Relaxed structures: CoTe2

Biaxial strain was applied to a sheet of CoTe2 in its plane. Positive strain is tensile. Only the atoms relaxed in the strained cells.

A sheet of CoTe2, relaxed in PBE (GPAW):
3
Lattice="3.6236 0 0 -1.8118 3.1381 0 0 0 15.666" pbc="T T F"
Te 0 2.092 6.377
Co 0 0 7.833
Te 1.812 1.046 9.289

A sheet of CoTe2, -1% biaxial strain in its plane, relaxed in PBE (GPAW):
3
Lattice="3.5873 0 0 -1.7936 3.1067 0 0 0 15.666" pbc="T T F"
Te 0 2.071 6.358
Co 0 0 7.833
Te 1.794 1.036 9.308

A sheet of CoTe2, +1% biaxial strain in its plane, relaxed in PBE (GPAW):
3
Lattice="3.6597 0 0 -1.8299 3.1694 0 0 0 15.666" pbc="T T F"
Te 0 2.113 6.396
Co 0 0 7.833
Te 1.83 1.056 9.27

A sheet of CoTe2, +2% biaxial strain in its plane, relaxed in PBE (GPAW):
3
Lattice="3.696 0 0 -1.848 3.2008 0 0 0 15.666" pbc="T T F"
Te 0 2.134 6.418
Co 0 0 7.833
Te 1.848 1.067 9.248
